Relaxed structures: Ti2RuB2

Films of Ti2RuB2 with (100) faces were cut to different thicknesses. Each has the bulk's composition, and bare surfaces. Indices refer to the conventional cell of the ordered crystal (P4/mbm). The in-plane lattice was held at the bulk's, and all atoms relaxed.

Ti2RuB2 (P4/mbm), relaxed in r2SCAN:
{"group": "P4/mbm", "cell": {"a": 5.845, "c": 3.185}, "sites": [["B", "4h", 0.1093, 0.3907, 0.5], ["Ru", "2b", 0, 0, 0.5], ["Ti", "4g", 0.1777, 0.6777, 0]]}

Ti2RuB2 (P4/mbm), relaxed in PBEsol:
{"group": "P4/mbm", "cell": {"a": 5.812, "c": 3.164}, "sites": [["B", "4h", 0.1101, 0.3899, 0.5], ["Ru", "2b", 0, 0, 0.5], ["Ti", "4g", 0.1777, 0.6777, 0]]}

Ti2RuB2 (P4/mbm), relaxed in r2SCAN+rVV10:
{"group": "P4/mbm", "cell": {"a": 5.837, "c": 3.177}, "sites": [["B", "4h", 0.1094, 0.3906, 0.5], ["Ru", "2b", 0, 0, 0.5], ["Ti", "4g", 0.1778, 0.6778, 0]]}

The (100) surface of Ti2RuB2 (P4/mbm), 5.8 Å film, relaxed in r2SCAN:
10
Lattice="5.8453 0 0 0 3.1849 0 0 0 17.9736" pbc="T T F"
Ti 3.847 0 6.59
B 2.278 1.592 7.032
Ru 0.06 1.592 7.476
B 3.56 1.592 8.19
Ti 1.946 0 8.67
Ti 4.868 0 9.304
B 0.637 1.592 9.784
Ru 2.982 1.592 10.498
B 5.201 1.592 10.941
Ti 0.925 0 11.384

The (100) surface of Ti2RuB2 (P4/mbm), 5.8 Å film, relaxed in PBEsol:
10
Lattice="5.8117 0 0 0 3.1643 0 0 0 17.9736" pbc="T T F"
Ti 3.861 0 6.599
B 2.263 1.582 7.035
Ru 0.044 1.582 7.484
B 3.54 1.582 8.191
Ti 1.915 0 8.645
Ti 4.821 0 9.329
B 0.635 1.582 9.782
Ru 2.95 1.582 10.49
B 5.169 1.582 10.939
Ti 0.955 0 11.374

The (100) surface of Ti2RuB2 (P4/mbm), 5.8 Å film, relaxed in r2SCAN+rVV10:
10
Lattice="5.8366 0 0 0 3.1773 0 0 0 17.9736" pbc="T T F"
Ti 3.847 0 6.587
B 2.273 1.589 7.03
Ru 0.058 1.589 7.477
B 3.555 1.589 8.188
Ti 1.94 0 8.669
Ti 4.859 0 9.305
B 0.636 1.589 9.785
Ru 2.976 1.589 10.497
B 5.192 1.589 10.944
Ti 0.928 0 11.387

The (100) surface of Ti2RuB2 (P4/mbm), 8.7 Å film, relaxed in r2SCAN:
15
Lattice="5.8453 0 0 0 3.1849 0 0 0 20.8813" pbc="T T F"
Ti 3.883 0 6.563
B 2.3 1.592 6.984
Ru 5.843 1.592 7.504
B 3.559 1.592 8.187
Ti 1.86 0 8.571
Ti 4.837 0 9.372
B 0.636 1.592 9.819
Ru 2.923 1.592 10.441
B 5.21 1.592 11.063
Ti 1.008 0 11.51
Ti 3.985 0 12.31
B 2.287 1.592 12.694
Ru 0.002 1.592 13.377
B 3.546 1.592 13.897
Ti 1.962 0 14.318

The (100) surface of Ti2RuB2 (P4/mbm), 8.7 Å film, relaxed in PBEsol:
15
Lattice="5.8117 0 0 0 3.1643 0 0 0 20.8813" pbc="T T F"
Ti 3.883 0 6.584
B 2.279 1.582 7.003
Ru 5.809 1.582 7.517
B 3.542 1.582 8.199
Ti 1.851 0 8.579
Ti 4.806 0 9.384
B 0.636 1.582 9.817
Ru 2.906 1.582 10.441
B 5.176 1.582 11.064
Ti 1.005 0 11.497
Ti 3.961 0 12.302
B 2.27 1.582 12.682
Ru 0.002 1.582 13.364
B 3.533 1.582 13.879
Ti 1.929 0 14.297

The (100) surface of Ti2RuB2 (P4/mbm), 8.7 Å film, relaxed in r2SCAN+rVV10:
15
Lattice="5.8366 0 0 0 3.1773 0 0 0 20.8813" pbc="T T F"
Ti 3.883 0 6.563
B 2.294 1.589 6.985
Ru 5.834 1.589 7.506
B 3.553 1.589 8.188
Ti 1.857 0 8.573
Ti 4.829 0 9.373
B 0.636 1.589 9.819
Ru 2.918 1.589 10.441
B 5.201 1.589 11.062
Ti 1.008 0 11.508
Ti 3.98 0 12.308
B 2.284 1.589 12.694
Ru 0.002 1.589 13.375
B 3.543 1.589 13.897
Ti 1.954 0 14.318

The (100) surface of Ti2RuB2 (P4/mbm), 11.6 Å film, relaxed in r2SCAN:
20
Lattice="5.8453 0 0 0 3.1849 0 0 0 23.7889" pbc="T T F"
Ti 3.868 0 6.557
B 2.302 1.592 6.972
Ru 0.02 1.592 7.511
B 3.564 1.592 8.178
Ti 1.867 0 8.556
Ti 4.838 0 9.354
B 0.642 1.592 9.804
Ru 2.942 1.592 10.445
B 5.216 1.592 11.061
Ti 1.045 0 11.473
Ti 3.968 0 12.316
B 2.293 1.592 12.728
Ru 0.019 1.592 13.344
B 3.565 1.592 13.985
Ti 1.916 0 14.435
Ti 4.789 0 15.233
B 0.642 1.592 15.611
Ru 2.943 1.592 16.278
B 5.225 1.592 16.817
Ti 0.945 0 17.232

The (100) surface of Ti2RuB2 (P4/mbm), 11.6 Å film, relaxed in PBEsol:
20
Lattice="5.8117 0 0 0 3.1643 0 0 0 23.7889" pbc="T T F"
Ti 3.866 0 6.584
B 2.281 1.582 6.999
Ru 0.014 1.582 7.531
B 3.546 1.582 8.199
Ti 1.856 0 8.575
Ti 4.807 0 9.374
B 0.642 1.582 9.811
Ru 2.923 1.582 10.452
B 5.18 1.582 11.07
Ti 1.037 0 11.475
Ti 3.942 0 12.314
B 2.274 1.582 12.719
Ru 0.017 1.582 13.337
B 3.548 1.582 13.978
Ti 1.901 0 14.415
Ti 4.762 0 15.214
B 0.64 1.582 15.59
Ru 2.92 1.582 16.258
B 5.187 1.582 16.79
Ti 0.96 0 17.205

The (100) surface of Ti2RuB2 (P4/mbm), 11.6 Å film, relaxed in r2SCAN+rVV10:
20
Lattice="5.8366 0 0 0 3.1773 0 0 0 23.7889" pbc="T T F"
Ti 3.868 0 6.559
B 2.296 1.589 6.974
Ru 0.02 1.589 7.515
B 3.559 1.589 8.181
Ti 1.863 0 8.561
Ti 4.83 0 9.358
B 0.642 1.589 9.806
Ru 2.937 1.589 10.446
B 5.207 1.589 11.063
Ti 1.044 0 11.474
Ti 3.962 0 12.315
B 2.289 1.589 12.726
Ru 0.018 1.589 13.343
B 3.56 1.589 13.983
Ti 1.912 0 14.431
Ti 4.781 0 15.228
B 0.64 1.589 15.607
Ru 2.938 1.589 16.274
B 5.215 1.589 16.815
Ti 0.95 0 17.23
